Relaxed structures: La2Rh3ZnGe4

One point defect at a time was put into La2Rh3ZnGe4: Ge vacancy (site 3 of 3); Zn-on-Rh antisite (4-fold site). The perfect cell has 30 atoms. Its lattice was held, and the atoms relaxed.

La2Rh3ZnGe4 (P-4m2), relaxed in r2SCAN:
{"group": "P-4m2", "cell": {"a": 4.33, "c": 10.089}, "sites": [["Ge", "1c", 0.5, 0.5, 0.5], ["Ge", "1d", 0, 0, 0.5], ["Ge", "2g", 0, 0.5, 0.1353], ["La", "2g", 0, 0.5, 0.7462], ["Rh", "1a", 0, 0, 0], ["Rh", "2g", 0, 0.5, 0.3792], ["Zn", "1b", 0.5, 0.5, 0]]}

La2Rh3ZnGe4 (P-4m2), relaxed in PBEsol:
{"group": "P-4m2", "cell": {"a": 4.29, "c": 10.032}, "sites": [["Ge", "1c", 0.5, 0.5, 0.5], ["Ge", "1d", 0, 0, 0.5], ["Ge", "2g", 0, 0.5, 0.1352], ["La", "2g", 0, 0.5, 0.7463], ["Rh", "1a", 0, 0, 0], ["Rh", "2g", 0, 0.5, 0.3781], ["Zn", "1b", 0.5, 0.5, 0]]}

A neutral Ge vacancy (site 3 of 3) in La2Rh3ZnGe4 (P-4m2), 30-atom cell, relaxed in r2SCAN:
29
Lattice="4.3299 4.3299 0 -8.6597 4.3299 0 0 0 10.0891" pbc="T T T"
Rh -4.198 4.246 0.046
Zn -2.015 6.421 0.038
Zn -2.265 2.371 0.096
Rh -0.065 4.522 0.066
Rh -4.162 8.377 0.084
Ge 2.2 4.365 1.133
Ge -6.321 4.332 1.295
Ge -2.142 4.373 1.586
La 0.079 2.183 2.456
La -4.268 6.536 2.506
La -4.266 2.147 2.717
Rh 2.287 4.285 3.639
Rh -6.481 4.414 3.785
Rh -2.061 4.299 4.053
Ge -1.982 2.014 5.087
Ge 0.224 4.232 5.076
Ge -8.626 4.348 5.075
Ge -4.342 4.401 5.088
Ge -6.438 6.551 5.067
Ge -2.181 6.592 5.081
Rh -4.237 2.148 6.161
Rh 0.14 2.126 6.439
Rh -4.328 6.536 6.379
La -2.021 4.313 7.436
La -6.484 4.333 7.642
La 2.267 4.305 7.738
Ge -4.257 2.22 8.615
Ge -4.24 6.322 8.834
Zn 0.055 2.179 9.056

A neutral Ge vacancy (site 3 of 3) in La2Rh3ZnGe4 (P-4m2), 30-atom cell, relaxed in PBEsol:
29
Lattice="4.2901 4.2901 0 -8.5802 4.2901 0 0 0 10.0316" pbc="T T T"
Rh -4.137 4.191 0.047
Zn -2.01 6.378 0.037
Zn -2.22 2.32 0.092
Rh -0.08 4.498 0.068
Rh -4.128 8.318 0.077
Ge 2.168 4.279 1.117
Ge -6.258 4.332 1.269
Ge -2.12 4.331 1.578
La 0.068 2.15 2.456
La -4.22 6.486 2.503
La -4.227 2.129 2.698
Rh 2.264 4.246 3.607
Rh -6.419 4.371 3.742
Rh -2.04 4.265 4.018
Ge 0.216 4.189 5.047
Ge -8.543 4.311 5.046
Ge -6.385 6.483 5.037
Ge -1.964 2.006 5.058
Ge -4.298 4.36 5.056
Ge -2.165 6.53 5.051
Rh -4.202 2.123 6.129
Rh 0.137 2.109 6.432
Rh -4.297 6.476 6.357
La -2.005 4.274 7.402
La -6.432 4.28 7.586
La 2.256 4.281 7.681
Ge -4.221 2.2 8.56
Ge -4.233 6.258 8.797
Zn 0.101 2.163 9.03

A neutral Zn-on-Rh antisite (4-fold site) in La2Rh3ZnGe4 (P-4m2), 30-atom cell, relaxed in r2SCAN:
{"group": "C222", "cell": {"a": 6.123, "b": 18.37, "c": 10.089}, "sites": [["Ge", "2c", 0, 0.5, 0.5], ["Ge", "2d", 0, 0, 0.5], ["Ge", "4h", 0, 0.1681, 0.5], ["Ge", "4h", 0, 0.3314, 0.5], ["Ge", "4k", 0.25, 0.25, 0.1324], ["Ge", "8l", 0.2479, 0.4153, 0.8588], ["La", "4k", 0.25, 0.25, 0.7485], ["La", "8l", 0.2499, 0.4164, 0.2555], ["Rh", "4g", 0, 0.3353, 0], ["Rh", "4k", 0.25, 0.25, 0.3762], ["Rh", "8l", 0.2491, 0.416, 0.6168], ["Zn", "2a", 0, 0, 0], ["Zn", "2b", 0, 0.5, 0], ["Zn", "4g", 0, 0.1668, 0]]}

A neutral Zn-on-Rh antisite (4-fold site) in La2Rh3ZnGe4 (P-4m2), 30-atom cell, relaxed in PBEsol:
{"group": "C222", "cell": {"a": 6.067, "b": 18.201, "c": 10.032}, "sites": [["Ge", "2c", 0, 0.5, 0.5], ["Ge", "2d", 0, 0, 0.5], ["Ge", "4h", 0, 0.1678, 0.5], ["Ge", "4h", 0, 0.3317, 0.5], ["Ge", "4k", 0.25, 0.25, 0.133], ["Ge", "8l", 0.2478, 0.4152, 0.8593], ["La", "4k", 0.25, 0.25, 0.7481], ["La", "8l", 0.2499, 0.4165, 0.2551], ["Rh", "4g", 0, 0.3349, 0], ["Rh", "4k", 0.25, 0.25, 0.3756], ["Rh", "8l", 0.2491, 0.4161, 0.6182], ["Zn", "2a", 0, 0, 0], ["Zn", "2b", 0, 0.5, 0], ["Zn", "4g", 0, 0.1671, 0]]}
